Relaxed structures: IrCo2PdGa4

The Pd and Ir atoms of IrCo2PdGa4 were arranged in different patterns on the sites that they share. All patterns used one cell of 24 atoms with 6 of these sites, and the atoms and the lattice relaxed.

IrCo2PdGa4 (C2/m), R-3m order, spin-polarized, relaxed in r2SCAN:
{"group": "C2/m", "cell": {"a": 7.305, "b": 4.215, "c": 7.274, "beta": 109.57}, "sites": [["Co", "4i", 0.2491, 0.5, 0.2477], ["Ga", "4i", 0.1246, 0.5, 0.8736], ["Ga", "4i", 0.1264, 0, 0.3792], ["Ir", "2d", 0, 0.5, 0.5], ["Pd", "2a", 0, 0, 0]]}

IrCo2PdGa4 (C2/m), R-3m order, spin-polarized, relaxed in PBEsol:
{"group": "C2/m", "cell": {"a": 7.25, "b": 4.182, "c": 7.233, "beta": 109.51}, "sites": [["Co", "4i", 0.2498, 0, 0.7493], ["Ga", "4i", 0.1248, 0.5, 0.8741], ["Ga", "4i", 0.1257, 0, 0.3769], ["Ir", "2d", 0, 0.5, 0.5], ["Pd", "2a", 0, 0, 0]]}

IrCo2PdGa4 (C2/m), C2/m order, spin-polarized, relaxed in PBEsol:
{"group": "C2/m", "cell": {"a": 7.242, "b": 12.529, "c": 7.239, "beta": 109.55}, "sites": [["Co", "4i", 0.2491, 0.5, 0.744], ["Co", "8j", 0.2494, 0.3336, 0.2478], ["Ga", "4i", 0.122, 0.5, 0.375], ["Ga", "4i", 0.1267, 0, 0.8754], ["Ga", "8j", 0.1239, 0.3333, 0.8741], ["Ga", "8j", 0.1266, 0.1662, 0.3757], ["Ir", "2b", 0, 0.5, 0], ["Ir", "4h", 0, 0.3302, 0.5], ["Pd", "2c", 0, 0, 0.5], ["Pd", "4g", 0, 0.165, 0]]}

IrCo2PdGa4 (C2), spin-polarized, relaxed in PBEsol:
{"group": "C2", "cell": {"a": 7.244, "b": 12.532, "c": 7.24, "beta": 109.54}, "sites": [["Co", "4c", 0.2498, 0.1659, 0.7471], ["Co", "4c", 0.2498, 0.833, 0.7511], ["Co", "4c", 0.2498, 0.0001, 0.2474], ["Ga", "4c", 0.1234, 0.1678, 0.3742], ["Ga", "4c", 0.1246, 0.9986, 0.8752], ["Ga", "4c", 0.1247, 0.3318, 0.8752], ["Ga", "4c", 0.1256, 0.4999, 0.3746], ["Ga", "4c", 0.1258, 0.8331, 0.3745], ["Ga", "4c", 0.1265, 0.6668, 0.8762], ["Ir", "2a", 0, 0.1638, 0], ["Ir", "2a", 0, 0.8319, 0], ["Ir", "2b", 0, 0.3362, 0.5], ["Pd", "2a", 0, 0.5004, 0], ["Pd", "2b", 0, 0.6655, 0.5], ["Pd", "2b", 0, 0, 0.5]]}
